Relaxed structures: Si7C6Ge

Hydrostatic pressure was applied to Si7C6Ge. The atoms and the lattice relaxed at each pressure.

Si7C6Ge (R3m), unstable to distortion according to a learned potential, relaxed in r2SCAN+rVV10 (VASP):
{"group": "R3m", "cell": {"a": 3.053, "c": 62.845}, "sites": [["C", "3a", 0, 0, 0.0112], ["C", "3a", 0, 0, 0.1313], ["C", "3a", 0, 0, 0.3044], ["C", "3a", 0, 0, 0.4246], ["C", "3a", 0, 0, 0.7179], ["C", "3a", 0, 0, 0.838], ["Ge", "3a", 0, 0, 0.5881], ["Si", "3a", 0, 0, 0.0411], ["Si", "3a", 0, 0, 0.1612], ["Si", "3a", 0, 0, 0.3344], ["Si", "3a", 0, 0, 0.4545], ["Si", "3a", 0, 0, 0.6276], ["Si", "3a", 0, 0, 0.7478], ["Si", "3a", 0, 0, 0.868]]}

Si7C6Ge (R3m), unstable to distortion according to a learned potential, relaxed in LDA (SIESTA):
{"group": "R3m", "cell": {"a": 3.048, "c": 60.492}, "sites": [["C", "3a", 0, 0, 0.1581], ["C", "3a", 0, 0, 0.2827], ["C", "3a", 0, 0, 0.5745], ["C", "3a", 0, 0, 0.6991], ["C", "3a", 0, 0, 0.8663], ["C", "3a", 0, 0, 0.9909], ["Ge", "3a", 0, 0, 0.4175], ["Si", "3a", 0, 0, 0.1268], ["Si", "3a", 0, 0, 0.2516], ["Si", "3a", 0, 0, 0.3763], ["Si", "3a", 0, 0, 0.5434], ["Si", "3a", 0, 0, 0.668], ["Si", "3a", 0, 0, 0.8352], ["Si", "3a", 0, 0, 0.9598]]}

Si7C6Ge (R3m), at 1 GPa, relaxed in r2SCAN+rVV10 (VASP) (doubtful: the cell's symmetry or starting geometry may have kept it from a lower structure):
{"group": "R3m", "cell": {"a": 3.048, "c": 60.517}, "sites": [["C", "3a", 0, 0, 0.1582], ["C", "3a", 0, 0, 0.2827], ["C", "3a", 0, 0, 0.5745], ["C", "3a", 0, 0, 0.6991], ["C", "3a", 0, 0, 0.8663], ["C", "3a", 0, 0, 0.9909], ["Ge", "3a", 0, 0, 0.4173], ["Si", "3a", 0, 0, 0.1268], ["Si", "3a", 0, 0, 0.2516], ["Si", "3a", 0, 0, 0.3763], ["Si", "3a", 0, 0, 0.5434], ["Si", "3a", 0, 0, 0.668], ["Si", "3a", 0, 0, 0.8352], ["Si", "3a", 0, 0, 0.9598]]}

Si7C6Ge (R3m), at 1 GPa, relaxed in rev-vdW-DF2 (VASP) (doubtful: the cell's symmetry or starting geometry may have kept it from a lower structure):
{"group": "R3m", "cell": {"a": 3.064, "c": 60.933}, "sites": [["C", "3a", 0, 0, 0.0093], ["C", "3a", 0, 0, 0.1336], ["C", "3a", 0, 0, 0.3012], ["C", "3a", 0, 0, 0.4255], ["C", "3a", 0, 0, 0.7174], ["C", "3a", 0, 0, 0.8416], ["Ge", "3a", 0, 0, 0.5828], ["Si", "3a", 0, 0, 0.0403], ["Si", "3a", 0, 0, 0.1646], ["Si", "3a", 0, 0, 0.3322], ["Si", "3a", 0, 0, 0.4565], ["Si", "3a", 0, 0, 0.624], ["Si", "3a", 0, 0, 0.7484], ["Si", "3a", 0, 0, 0.8729]]}

Si7C6Ge (R3m), at 1 GPa, relaxed in LDA (SIESTA):
{"group": "R3m", "cell": {"a": 3.042, "c": 60.335}, "sites": [["C", "3a", 0, 0, 0.158], ["C", "3a", 0, 0, 0.2827], ["C", "3a", 0, 0, 0.5744], ["C", "3a", 0, 0, 0.6992], ["C", "3a", 0, 0, 0.8662], ["C", "3a", 0, 0, 0.9909], ["Ge", "3a", 0, 0, 0.4176], ["Si", "3a", 0, 0, 0.1266], ["Si", "3a", 0, 0, 0.2516], ["Si", "3a", 0, 0, 0.3764], ["Si", "3a", 0, 0, 0.5433], ["Si", "3a", 0, 0, 0.6681], ["Si", "3a", 0, 0, 0.8351], ["Si", "3a", 0, 0, 0.9598]]}

Si7C6Ge (R3m), at 2 GPa, relaxed in r2SCAN+rVV10 (VASP):
{"group": "R3m", "cell": {"a": 3.043, "c": 60.371}, "sites": [["C", "3a", 0, 0, 0.1581], ["C", "3a", 0, 0, 0.2827], ["C", "3a", 0, 0, 0.5745], ["C", "3a", 0, 0, 0.6992], ["C", "3a", 0, 0, 0.8662], ["C", "3a", 0, 0, 0.9909], ["Ge", "3a", 0, 0, 0.4174], ["Si", "3a", 0, 0, 0.1267], ["Si", "3a", 0, 0, 0.2516], ["Si", "3a", 0, 0, 0.3764], ["Si", "3a", 0, 0, 0.5434], ["Si", "3a", 0, 0, 0.6681], ["Si", "3a", 0, 0, 0.8351], ["Si", "3a", 0, 0, 0.9598]]}

Si7C6Ge (R3m), at 2 GPa, relaxed in LDA (SIESTA):
{"group": "R3m", "cell": {"a": 3.037, "c": 60.193}, "sites": [["C", "3a", 0, 0, 0.009], ["C", "3a", 0, 0, 0.1339], ["C", "3a", 0, 0, 0.3007], ["C", "3a", 0, 0, 0.4256], ["C", "3a", 0, 0, 0.7173], ["C", "3a", 0, 0, 0.8421], ["Ge", "3a", 0, 0, 0.5823], ["Si", "3a", 0, 0, 0.0401], ["Si", "3a", 0, 0, 0.165], ["Si", "3a", 0, 0, 0.3319], ["Si", "3a", 0, 0, 0.4567], ["Si", "3a", 0, 0, 0.6235], ["Si", "3a", 0, 0, 0.7484], ["Si", "3a", 0, 0, 0.8735]]}

Si7C6Ge (R3m), at 3 GPa, relaxed in r2SCAN+rVV10 (VASP):
{"group": "R3m", "cell": {"a": 3.037, "c": 60.23}, "sites": [["C", "3a", 0, 0, 0.158], ["C", "3a", 0, 0, 0.2827], ["C", "3a", 0, 0, 0.5744], ["C", "3a", 0, 0, 0.6993], ["C", "3a", 0, 0, 0.8662], ["C", "3a", 0, 0, 0.991], ["Ge", "3a", 0, 0, 0.4175], ["Si", "3a", 0, 0, 0.1265], ["Si", "3a", 0, 0, 0.2516], ["Si", "3a", 0, 0, 0.3765], ["Si", "3a", 0, 0, 0.5433], ["Si", "3a", 0, 0, 0.6681], ["Si", "3a", 0, 0, 0.835], ["Si", "3a", 0, 0, 0.9599]]}

Si7C6Ge (R3m), at 3 GPa, relaxed in rev-vdW-DF2 (VASP):
{"group": "R3m", "cell": {"a": 3.053, "c": 60.603}, "sites": [["C", "3a", 0, 0, 0.0091], ["C", "3a", 0, 0, 0.1337], ["C", "3a", 0, 0, 0.3009], ["C", "3a", 0, 0, 0.4255], ["C", "3a", 0, 0, 0.7173], ["C", "3a", 0, 0, 0.8419], ["Ge", "3a", 0, 0, 0.5826], ["Si", "3a", 0, 0, 0.0402], ["Si", "3a", 0, 0, 0.1649], ["Si", "3a", 0, 0, 0.332], ["Si", "3a", 0, 0, 0.4566], ["Si", "3a", 0, 0, 0.6237], ["Si", "3a", 0, 0, 0.7484], ["Si", "3a", 0, 0, 0.8733]]}

Si7C6Ge (R3m), at 3 GPa, relaxed in LDA (SIESTA):
{"group": "R3m", "cell": {"a": 3.031, "c": 60.054}, "sites": [["C", "3a", 0, 0, 0.0089], ["C", "3a", 0, 0, 0.1339], ["C", "3a", 0, 0, 0.3006], ["C", "3a", 0, 0, 0.4256], ["C", "3a", 0, 0, 0.7173], ["C", "3a", 0, 0, 0.8422], ["Ge", "3a", 0, 0, 0.5822], ["Si", "3a", 0, 0, 0.0401], ["Si", "3a", 0, 0, 0.1651], ["Si", "3a", 0, 0, 0.3318], ["Si", "3a", 0, 0, 0.4568], ["Si", "3a", 0, 0, 0.6233], ["Si", "3a", 0, 0, 0.7484], ["Si", "3a", 0, 0, 0.8737]]}
